Relaxed structures: CdSiAs2

In CdSiAs2, every Si atom was replaced by Ge or Sn. Each began in the structure of CdSiAs2, and the atoms and the lattice relaxed within its symmetry.

CdSiAs2 (I-42d), relaxed in PBE+D3(BJ) (GPAW):
{"group": "I-42d", "cell": {"a": 5.897, "c": 10.937}, "sites": [["As", "8d", 0.2123, 0.25, 0.625], ["Cd", "4a", 0, 0, 0], ["Si", "4b", 0, 0, 0.5]]}

CdSiAs2 (I-42d), relaxed in optB88-vdW (CP2K):
{"group": "I-42d", "cell": {"a": 6.011, "c": 11.114}, "sites": [["As", "8d", 0.2107, 0.25, 0.625], ["Cd", "4a", 0, 0, 0], ["Si", "4b", 0, 0, 0.5]]}

CdGeAs2 (I-42d), relaxed in PBE+D3(BJ) (GPAW):
{"group": "I-42d", "cell": {"a": 5.969, "c": 11.318}, "sites": [["As", "8d", 0.2247, 0.25, 0.625], ["Cd", "4a", 0, 0, 0], ["Ge", "4b", 0, 0, 0.5]]}

CdGeAs2 (I-42d), relaxed in optB88-vdW (CP2K):
{"group": "I-42d", "cell": {"a": 6.092, "c": 11.546}, "sites": [["As", "8d", 0.2238, 0.25, 0.625], ["Cd", "4a", 0, 0, 0], ["Ge", "4b", 0, 0, 0.5]]}

CdSnAs2 (I-42d), relaxed in PBE+D3(BJ) (GPAW):
{"group": "I-42d", "cell": {"a": 6.123, "c": 12.012}, "sites": [["As", "8d", 0.2483, 0.25, 0.625], ["Cd", "4a", 0, 0, 0], ["Sn", "4b", 0, 0, 0.5]]}

CdSnAs2 (I-42d), relaxed in optB88-vdW (CP2K):
{"group": "I-42d", "cell": {"a": 6.251, "c": 12.264}, "sites": [["As", "8d", 0.2473, 0.25, 0.625], ["Cd", "4a", 0, 0, 0], ["Sn", "4b", 0, 0, 0.5]]}

CdGeAs2 (I-42d), held on the lattice of CdSiAs2, relaxed in PBEsol (VASP):
{"group": "I-42d", "cell": {"a": 5.885, "c": 10.985}, "sites": [["As", "8d", 0.2247, 0.25, 0.625], ["Cd", "4a", 0, 0, 0], ["Ge", "4b", 0, 0, 0.5]]}

CdGeAs2 (I-42d), held on the lattice of CdSiAs2, relaxed in PBE+D3(BJ) (GPAW):
{"group": "I-42d", "cell": {"a": 5.897, "c": 10.937}, "sites": [["As", "8d", 0.2251, 0.25, 0.625], ["Cd", "4a", 0, 0, 0], ["Ge", "4b", 0, 0, 0.5]]}

CdGeAs2 (I-42d), held on the lattice of CdSiAs2, relaxed in optB88-vdW (CP2K):
{"group": "I-42d", "cell": {"a": 6.012, "c": 11.114}, "sites": [["As", "8d", 0.2236, 0.25, 0.625], ["Cd", "4a", 0, 0, 0], ["Ge", "4b", 0, 0, 0.5]]}
